Relaxed structures: CsLiPbSe2

Films of CsLiPbSe2 were cut with (001), (010), (100) or (110) faces. Each has the bulk's composition, and bare surfaces. Indices refer to the conventional cell of the ordered crystal (C2/m). The in-plane lattice was held at the bulk's, and all atoms relaxed.

CsLiPbSe2 (C2/m), relaxed in PBEsol:
{"group": "C2/m", "cell": {"a": 15.3, "b": 4.495, "c": 9.819, "beta": 92.37}, "sites": [["Cs", "4i", 0.1653, 0, 0.1796], ["Li", "4i", 0.193, 0, 0.5629], ["Pb", "4i", 0.0553, 0.5, 0.7052], ["Se", "4i", 0.1382, 0.5, 0.4615], ["Se", "4i", 0.1528, 0, 0.8158]]}

CsLiPbSe2 (C2/m), relaxed in r2SCAN:
{"group": "C2/m", "cell": {"a": 15.63, "b": 4.502, "c": 9.963, "beta": 91.36}, "sites": [["Cs", "4i", 0.1627, 0, 0.1802], ["Li", "4i", 0.1948, 0, 0.5637], ["Pb", "4i", 0.0573, 0.5, 0.7071], ["Se", "4i", 0.1392, 0.5, 0.4663], ["Se", "4i", 0.1528, 0, 0.8154]]}

CsLiPbSe2 (C2/m), relaxed in r2SCAN+rVV10:
{"group": "C2/m", "cell": {"a": 15.281, "b": 4.469, "c": 9.858, "beta": 90.61}, "sites": [["Cs", "4i", 0.1617, 0, 0.1816], ["Li", "4i", 0.1939, 0, 0.5655], ["Pb", "4i", 0.0532, 0.5, 0.7128], ["Se", "4i", 0.1376, 0.5, 0.4688], ["Se", "4i", 0.1515, 0, 0.8195]]}

The (001) surface of CsLiPbSe2 (C2/m), 9.8 Å film, relaxed in HSE06:
10
Lattice="8.2759 0.0887 0 -1.2692 4.3164 0 0 0 19.2879" pbc="T T F"
Cs 2.482 0.73 6.547
Se 4.501 3.668 6.53
Pb 6.528 1.919 7.584
Li 3.827 3.47 9.017
Se 1.325 2.734 9.284
Se 5.268 1.549 10.004
Li 2.767 0.814 10.271
Pb 0.066 2.364 11.704
Cs 4.112 3.554 12.74
Se 2.092 0.615 12.758

The (001) surface of CsLiPbSe2 (C2/m), 9.8 Å film, relaxed in PBEsol:
10
Lattice="7.9725 0.0014 0 -1.2682 4.3129 0 0 0 19.2879" pbc="T T F"
Se 4.351 3.622 6.544
Cs 2.4 0.706 6.579
Pb 6.372 1.874 7.603
Li 3.7 3.431 9.019
Se 1.214 2.7 9.26
Se 5.093 1.498 10.027
Li 2.607 0.767 10.269
Pb -0.064 2.324 11.685
Se 1.957 0.575 12.744
Cs 3.907 3.492 12.709

The (001) surface of CsLiPbSe2 (C2/m), 9.8 Å film, relaxed in r2SCAN:
10
Lattice="8.1315 0.045 0 -1.2699 4.3187 0 0 0 19.2879" pbc="T T F"
Cs 2.356 0.693 6.535
Se 4.395 3.638 6.501
Pb 6.438 1.893 7.549
Li 3.754 3.45 9.002
Se 1.261 2.717 9.304
Se 5.196 1.528 9.984
Li 2.703 0.795 10.286
Pb 0.018 2.351 11.739
Se 2.061 0.606 12.787
Cs 4.101 3.552 12.753

The (001) surface of CsLiPbSe2 (C2/m), 9.8 Å film, relaxed in r2SCAN+rVV10:
10
Lattice="7.9602 0.0116 0 -1.2607 4.2874 0 0 0 19.2879" pbc="T T F"
Cs 2.247 0.661 6.549
Se 4.276 3.586 6.492
Pb 6.327 1.861 7.529
Li 3.667 3.407 8.994
Se 1.197 2.681 9.32
Se 5.106 1.501 9.968
Li 2.636 0.775 10.294
Pb -0.024 2.322 11.758
Cs 4.056 3.522 12.739
Se 2.027 0.596 12.795

The (010) surface of CsLiPbSe2 (C2/m), 9.0 Å film, relaxed in HSE06:
40
Lattice="9.9478 0.0395 0 -0.5942 15.9182 0 0 0 19.7463" pbc="T T F"
Cs 7.82 6.172 6.25
Cs 1.534 9.786 6.25
Pb 6.564 1.017 6.299
Pb 2.79 14.941 6.299
Se 3.937 1.746 6.941
Li 3.328 4.367 6.876
Li 6.026 11.59 6.876
Se 5.416 14.211 6.941
Se 1.194 5.626 7.07
Se 8.159 10.332 7.07
Se 5.017 5.456 8.382
Se 4.337 10.502 8.382
Se 7.725 2.245 8.474
Se 1.628 13.713 8.474
Pb 2.758 7.011 8.849
Pb 6.596 8.946 8.849
Li 5.267 2.957 8.871
Li 4.086 13 8.871
Cs 1.3 2.596 9.252
Cs 8.054 13.362 9.252
Cs 8.351 5.402 10.495
Cs 1.003 10.555 10.495
Pb 6.893 0.987 10.898
Li 4.384 5.041 10.875
Li 4.97 10.917 10.875
Pb 2.461 14.97 10.898
Se 1.925 5.754 11.272
Se 7.428 10.204 11.272
Se 4.634 2.542 11.365
Se 4.72 13.415 11.365
Se 8.457 2.372 12.677
Se 0.897 13.585 12.677
Se 5.713 6.252 12.805
Se 3.64 9.705 12.805
Li 6.323 3.631 12.87
Li 3.031 12.326 12.87
Pb 3.087 6.981 13.447
Pb 6.267 8.976 13.447
Cs 1.831 1.827 13.497
Cs 7.523 14.131 13.497

The (010) surface of CsLiPbSe2 (C2/m), 9.0 Å film, relaxed in PBEsol:
40
Lattice="9.8186 0.0035 0 -0.6384 15.2849 0 0 0 19.7463" pbc="T T F"
Pb 6.424 1.023 6.175
Pb 2.757 14.266 6.175
Cs 7.696 5.925 6.382
Cs 1.484 9.363 6.382
Se 3.812 1.708 6.922
Se 5.368 13.58 6.922
Li 3.25 4.375 6.972
Li 5.931 10.914 6.972
Se 1.143 5.631 7.283
Se 8.038 9.657 7.283
Se 7.632 2.356 8.245
Se 1.548 12.933 8.245
Se 4.953 5.386 8.518
Se 4.228 9.902 8.518
Li 5.176 2.876 8.798
Li 4.005 12.413 8.798
Cs 1.232 2.519 9.224
Pb 2.686 6.851 9.204
Pb 6.494 8.437 9.204
Cs 7.948 12.769 9.224
Pb 6.813 0.795 10.542
Cs 8.268 5.127 10.522
Cs 0.913 10.162 10.522
Pb 2.367 14.494 10.542
Li 4.324 4.77 10.948
Li 4.856 10.518 10.948
Se 4.547 2.26 11.229
Se 4.633 13.029 11.229
Se 1.868 5.29 11.502
Se 7.313 9.998 11.502
Se 8.357 2.015 12.463
Se 0.823 13.273 12.463
Li 6.25 3.271 12.774
Se 5.687 5.938 12.825
Se 3.493 9.35 12.825
Li 2.93 12.017 12.774
Cs 1.803 1.721 13.364
Cs 7.377 13.567 13.364
Pb 3.076 6.623 13.571
Pb 6.104 8.665 13.571

The (010) surface of CsLiPbSe2 (C2/m), 9.0 Å film, relaxed in r2SCAN:
40
Lattice="9.9611 0.0909 0 -0.5117 15.6202 0 0 0 19.7463" pbc="T T F"
Pb 6.534 1.061 6.199
Pb 2.915 14.65 6.199
Cs 7.82 6.1 6.294
Cs 1.629 9.611 6.294
Se 3.908 1.754 6.93
Li 3.299 4.389 6.936
Li 6.151 11.322 6.936
Se 5.542 13.957 6.93
Se 1.169 5.644 7.22
Se 8.28 10.067 7.22
Se 7.745 2.347 8.313
Se 1.704 13.364 8.313
Se 5.013 5.467 8.441
Se 4.436 10.245 8.441
Li 5.277 2.957 8.824
Li 4.173 12.754 8.824
Pb 2.749 6.965 9.046
Pb 6.7 8.746 9.046
Cs 1.267 2.526 9.289
Cs 8.182 13.185 9.289
Cs 8.438 5.375 10.458
Cs 1.012 10.336 10.458
Pb 6.956 0.936 10.7
Pb 2.494 14.775 10.7
Li 4.429 4.944 10.922
Li 5.021 10.767 10.922
Se 4.692 2.434 11.305
Se 4.757 13.277 11.305
Se 1.96 5.554 11.433
Se 7.49 10.158 11.433
Se 8.536 2.257 12.526
Se 0.913 13.454 12.526
Li 6.407 3.512 12.81
Se 5.797 6.147 12.816
Se 3.652 9.564 12.816
Li 3.043 12.199 12.81
Cs 1.885 1.801 13.452
Pb 3.171 6.84 13.548
Pb 6.279 8.871 13.548
Cs 7.564 13.91 13.452

The (010) surface of CsLiPbSe2 (C2/m), 9.0 Å film, relaxed in r2SCAN+rVV10:
40
Lattice="9.8577 0.1516 0 -0.407 15.2769 0 0 0 19.7463" pbc="T T F"
Pb 6.474 1.089 6.151
Pb 2.977 14.34 6.151
Cs 7.753 6.001 6.314
Cs 1.698 9.428 6.314
Se 3.859 1.764 6.928
Se 5.592 13.664 6.928
Li 3.28 4.372 6.965
Li 6.17 11.056 6.965
Se 1.163 5.604 7.299
Se 8.288 9.825 7.299
Se 7.699 2.384 8.238
Se 1.752 13.044 8.238
Se 4.993 5.436 8.487
Se 4.458 9.993 8.487
Li 5.241 2.936 8.805
Li 4.21 12.493 8.805
Pb 2.731 6.892 9.154
Pb 6.719 8.536 9.154
Cs 1.257 2.492 9.3
Cs 8.194 12.937 9.3
Cs 8.397 5.298 10.446
Cs 1.054 10.13 10.446
Pb 6.923 0.898 10.592
Pb 2.528 14.531 10.592
Li 4.414 4.854 10.941
Li 5.037 10.574 10.941
Se 4.662 2.354 11.259
Se 4.789 13.074 11.259
Se 1.955 5.406 11.509
Se 7.496 10.023 11.509
Se 8.491 2.186 12.447
Se 0.96 13.242 12.447
Li 6.374 3.418 12.781
Se 5.795 6.026 12.819
Se 3.655 9.403 12.819
Li 3.077 12.011 12.781
Cs 1.901 1.789 13.432
Cs 7.549 13.639 13.432
Pb 3.18 6.701 13.595
Pb 6.27 8.727 13.595

The (100) surface of CsLiPbSe2 (C2/m), 7.6 Å film, relaxed in HSE06:
10
Lattice="4.4991 0 0 0 9.9483 0 0 0 18.9504" pbc="T T F"
Pb 2.25 6.917 6.478
Se 2.25 4.508 7.742
Se 0 7.972 7.924
Cs 0 1.715 8.108
Li 0 5.438 8.626
Li 2.25 4.184 10.325
Cs 2.25 7.908 10.842
Se 2.25 1.65 11.027
Se 0 5.114 11.208
Pb 0 2.705 12.472

The (100) surface of CsLiPbSe2 (C2/m), 7.6 Å film, relaxed in PBEsol:
10
Lattice="4.4955 0 0 0 9.8186 0 0 0 18.9504" pbc="T T F"
Pb 2.248 6.868 6.528
Se 2.248 4.444 7.761
Se 0 7.912 7.974
Cs 0 1.72 8.159
Li 0 5.377 8.622
Li 2.248 4.12 10.329
Cs 2.248 7.776 10.792
Se 2.248 1.585 10.976
Se 0 5.052 11.189
Pb 0 2.629 12.422

The (100) surface of CsLiPbSe2 (C2/m), 7.6 Å film, relaxed in r2SCAN:
10
Lattice="4.5015 0 0 0 9.961 0 0 0 18.9504" pbc="T T F"
Pb 2.251 6.954 6.493
Se 2.251 4.53 7.739
Se 0 8.001 7.958
Cs 0 1.72 8.086
Li 0 5.455 8.627
Li 2.251 4.18 10.324
Cs 2.251 7.914 10.865
Se 2.251 1.634 10.992
Se 0 5.104 11.211
Pb 0 2.681 12.457

The (100) surface of CsLiPbSe2 (C2/m), 7.6 Å film, relaxed in r2SCAN+rVV10:
10
Lattice="4.4689 0 0 0 9.8577 0 0 0 18.9504" pbc="T T F"
Pb 2.234 6.913 6.509
Se 2.234 4.487 7.74
Se 0 7.942 7.992
Cs 0 1.706 8.08
Li 0 5.405 8.635
Li 2.234 4.13 10.315
Cs 2.234 7.829 10.871
Se 2.234 1.592 10.958
Se 0 5.047 11.21
Pb 0 2.621 12.442

The (110) surface of CsLiPbSe2 (C2/m), 8.6 Å film, relaxed in HSE06:
20
Lattice="9.9479 0.0378 0 -0.297 8.2702 0 0 0 20.311" pbc="T T F"
Cs 7.504 5.261 6.689
Pb 6.238 1.423 7.101
Li 3.263 5.497 7.325
Se 4.22 3.2 7.427
Se 0.893 6.172 7.589
Pb 2.458 0.208 8.241
Se 4.821 7.362 8.278
Se 7.773 2.572 9.158
Li 5.403 3.344 9.582
Cs 1.255 3.564 9.972
Cs 8.405 7.382 10.339
Li 4.257 7.601 10.729
Se 2.184 0.103 11.153
Se 4.839 3.583 12.033
Pb 7.499 2.467 12.07
Se 8.767 4.773 12.722
Se 5.44 7.746 12.885
Li 6.397 5.448 12.986
Pb 3.719 1.252 13.21
Cs 2.156 5.684 13.622

The (110) surface of CsLiPbSe2 (C2/m), 8.6 Å film, relaxed in PBEsol:
20
Lattice="9.8186 0.0033 0 -0.3192 7.9662 0 0 0 20.311" pbc="T T F"
Cs 7.456 5.054 6.535
Pb 6.247 1.188 7.169
Se 4.171 2.912 7.229
Li 3.212 5.2 7.316
Se 0.86 5.927 7.576
Pb 2.579 0.161 8.373
Se 4.855 6.832 8.494
Se 7.707 2.587 9.086
Li 5.323 3.49 9.363
Cs 1.236 3.476 10.058
Cs 8.264 7.033 10.253
Li 4.177 7.02 10.948
Se 1.793 7.922 11.225
Se 4.645 3.677 11.817
Pb 7.24 2.382 11.938
Se 8.64 4.583 12.735
Li 6.289 5.309 12.995
Pb 3.572 1.356 13.142
Se 5.33 7.597 13.082
Cs 2.044 5.456 13.776

The (110) surface of CsLiPbSe2 (C2/m), 8.6 Å film, relaxed in r2SCAN:
20
Lattice="9.9611 0.0872 0 -0.2558 8.1278 0 0 0 20.311" pbc="T T F"
Cs 7.575 5.237 6.572
Pb 6.324 1.363 7.117
Se 4.288 3.132 7.317
Li 3.32 5.421 7.297
Se 0.942 6.097 7.548
Pb 2.489 0.243 8.295
Se 4.898 7.202 8.377
Se 7.848 2.636 9.121
Li 5.455 3.425 9.483
Cs 1.317 3.574 10.041
Cs 8.411 7.233 10.27
Li 4.272 7.382 10.828
Se 2.136 0.043 11.19
Se 4.829 3.605 11.934
Pb 7.495 2.437 12.016
Se 8.786 4.71 12.763
Li 6.408 5.387 13.014
Se 5.44 7.676 12.994
Pb 3.66 1.317 13.194
Cs 2.153 5.57 13.739

The (110) surface of CsLiPbSe2 (C2/m), 8.6 Å film, relaxed in r2SCAN+rVV10:
20
Lattice="9.8577 0.1454 0 -0.2037 7.9591 0 0 0 20.311" pbc="T T F"
Cs 7.568 5.187 6.483
Pb 6.342 1.277 7.164
Se 4.297 3.028 7.204
Li 3.339 5.31 7.287
Se 0.976 6.013 7.529
Pb 2.51 0.274 8.367
Se 4.935 6.979 8.503
Se 7.829 2.69 9.082
Li 5.437 3.566 9.356
Cs 1.337 3.57 10.084
Cs 8.355 7.074 10.227
Li 4.255 7.078 10.955
Se 1.864 7.954 11.229
Se 4.757 3.665 11.808
Pb 7.385 2.411 11.944
Se 8.716 4.631 12.782
Li 6.353 5.334 13.024
Pb 3.554 1.408 13.147
Se 5.395 7.616 13.107
Cs 2.124 5.457 13.828
